Computed properties of EuSnSeTe (R-3m)

This crystal was modelled from PbSnSeTe (R-3m; itself made from PbTe by substitution) by replacing Pb by Eu.

PBEsol: plane-wave DFT (our DFT code), gave the structure
rVV10+U: plane-wave DFT (VASP; U = 6 eV on Eu f), at the PBEsol geometry
AM05+U+SOC: plane-wave DFT (VASP; U = 6 eV on Eu f), at the PBEsol geometry

Computing times, on virtual CPUs of a shared AMD EPYC server
Method | k-points | One run
PBEsol (our DFT code) | 10×10×10 | 3.4 min on 2 CPUs
rVV10+U (VASP) | 10×10×10 | not given
AM05+U+SOC (VASP) | 10×10×10 | not given
r2SCAN (our DFT code) | 10×10×10 | 1.9 min on 4 CPUs
TASK (VASP) | 10×10×10 | not given
HISS (our DFT code) | 6×6×6 | 89 s on 16 CPUs
HSE06 (our DFT code) | 6×6×6 | 1.8 min on 16 CPUs
One run is the wall time to compute the 8-atom cell from scratch, at fixed geometry with those k-points, plus any analysis of its bands, orbitals and charges, which differs between methods.

PBEsol: Without U the 4f levels lie too near the Fermi level. rVV10+U: An open 4f shell can settle in one of several states. AM05+U+SOC: An open 4f shell can settle in one of several states; the spins' axis needn't be the easy one; the orbital moments and any gap depend on which of an open shell's states the run finds, which needn't be the lowest. Bulk EuSnSeTe was computed with parallel spins. At its relaxed geometry under PBEsol, the lower of two antiparallel starts ends within 15 meV per magnetic atom, so the true order is left open.

{"space_group": "R-3m (No. 166, hexagonal axes)", "abc_angstrom": [4.382, 4.382, 42.775], "angles": [90, 90, 120], "sites": [["Se", "6c", 0, 0, 0.2498], ["Sn", "6c", 0, 0, 0.3771], ["Te", "3a", 0, 0, 0], ["Te", "3b", 0, 0, 0.5], ["Eu", "6c", 0, 0, 0.1215]]}

At 0 K, PBEsol finds no imaginary vibration at the zone centre, though r2SCAN in our DFT code finds a vibration that is very soft or unstable.

Method | Band gap (eV) | Formation energy (eV/atom) | Spin moment per atom (μB) | Volume per atom (Å³)
PBEsol | 0.00 | −1.093 | 1.75 | 29.64
rVV10+U | 0.41 | n/a | 1.75 | n/a
AM05+U+SOC | 0.32 | n/a | 1.74 | n/a

It has no band gap in PBEsol, and the states at the Fermi level are mainly Eu f.